Crystal record: La4Al3GaO12 (P-1)

La4Al3GaO12 was modelled from LaGaO3 (Pnma) by replacing 75% of the Ga by Al in an ordered pattern.

Structure relaxed by PBEsol in a DFT program. Relaxed separately: the hybrid HSE06 and the machine-learned potential MACE-MPA-0.

Computing times, on virtual CPUs of a shared AMD EPYC server
Method | k-points | One run
PBEsol | 4×3×4 | 45 s on 1 CPU
r2SCAN | 4×3×4 | 35 s on 1 CPU
HISS | 3×2×3 | 94 s on 1 CPU
HSE06 | 3×2×3 | 92 s on 1 CPU
MACE-MPA-0 | n/a | under 1 s on 1 CPU
One run is the wall time to compute the 20-atom cell from scratch, at fixed geometry with those k-points, plus any analysis of its bands, orbitals and charges, which differs between methods. Semilocal runs correct the energies, forces and stresses of HISS and HSE06 for a coarse k-mesh, and a single run's time leaves them out.

The HSE06 k-mesh is coarse, which can put its gap about 0.05 eV off.

The crystal is triclinic (P-1). Its primitive cell in extended XYZ format, in Å:
20
Lattice="5.3632 -0.0206 0.0003 -0.029 7.6269 0.0011 0.0003 0.0008 5.387" pbc="T T T"
O 5.341 5.659 5.172
O -0.007 1.948 0.217
O 2.681 1.904 2.485
O 2.654 5.703 2.904
O 1.173 0.143 3.82
O 4.162 7.464 1.568
O 1.531 7.471 1.182
O 3.804 0.136 4.207
O 4.109 3.655 3.936
O 1.225 3.952 1.452
O 3.903 3.944 1.245
O 1.431 3.663 4.143
Al -0.014 3.813 0.001
Al 2.667 3.804 2.694
Al 2.682 -0.01 2.694
Ga 0 0 0
La -0.004 5.701 2.696
La 5.338 1.907 2.692
La 2.658 1.917 0.008
La 2.676 5.69 5.38

At 0 K, PBEsol finds it unstable against strain, though r2SCAN in a DFT program finds no imaginary vibration at the zone centre.

Method | Band gap (eV) | Formation energy (eV/atom) | Volume per atom (Å³) | Mean static permittivity
PBEsol | 3.98 | −3.240 | 11.02 | 27.6
HSE06 | 5.54 | −3.278 | 11.06 | n/a
MACE-MPA-0 | n/a | −3.305 | 11.42 | n/a

In PBEsol the gap is direct; the valence edge is mainly O p; the conduction edge is mainly La d.